Orthorhombic La2Co4Si3Ge from first principles

La2Co4Si3Ge was modelled from LaCo2Ge2 (I4/mmm) by replacing 75% of the Ge by Si in an ordered pattern.

Method
The DFT code relaxed the cell in r2SCAN, with the DFT code's soft PAW datasets, plane waves to 500 eV, Gaussian smearing of 0.1 eV. A copy was also relaxed with PBEsol and the machine-learned potential SevenNet-l3i5.

Computing times, on virtual CPUs of a shared AMD EPYC server
Method | k-points | One run
r2SCAN | 6×7×7 | 1.9 min on 1 CPU
PBEsol | 6×7×7 | 85 s on 1 CPU
r2SCAN (second run) | 6×7×7 | 71 s on 1 CPU
SevenNet-l3i5 | n/a | under 1 s on 1 CPU
One run is the wall time to compute the 10-atom cell from scratch, at fixed geometry with those k-points, plus any analysis of its bands, orbitals and charges, which differs between methods.

The properties listed below are for a state with no moment on Co. The density of states is a broadened average over interpolated bands, and can be 20% or more from the value at the Fermi level itself.

Structure
The crystal is orthorhombic (Amm2). Its primitive cell in POSCAR format:
La2Co4Si3Ge
1.0
-3.959 3.959 0
-3.9585 -3.9585 0
-1.9792 -1.9792 5.1936
Co Si Ge La
4 3 1 2
Direct
0.7461 0.9957 0.5044
0.2539 0.5 0.5044
0.7461 0.5 0.5044
0.2539 0.9957 0.5044
0 0.6441 0.7117
0.5 0.1394 0.7212
0.5 0.8586 0.2828
0 0.365 0.2699
0 0.0005 0.9991
0.5 0.5011 0.9978

Properties
Property | Method and value
Formation energy (eV/atom) | r2SCAN gives −0.622, PBEsol gives −0.743, SevenNet-l3i5 gives −0.726
Volume per atom (Å³) | r2SCAN gives 16.28, PBEsol gives 15.82, SevenNet-l3i5 gives 16.42
Bulk modulus (GPa) | PBEsol gives 129, SevenNet-l3i5 gives 118
Density of states within 0.4 eV of E_F (states/eV per atom) | r2SCAN gives 0.69, PBEsol gives 0.80
Shear modulus (GPa) | PBEsol gives 77, SevenNet-l3i5 gives 47
Debye temperature from elasticity (K) | PBEsol gives 435, SevenNet-l3i5 gives 344

It has no band gap in r2SCAN, and the states at the Fermi level are mainly Co d and La d.

Stability
At 0 K, r2SCAN finds no imaginary vibration at the zone centre.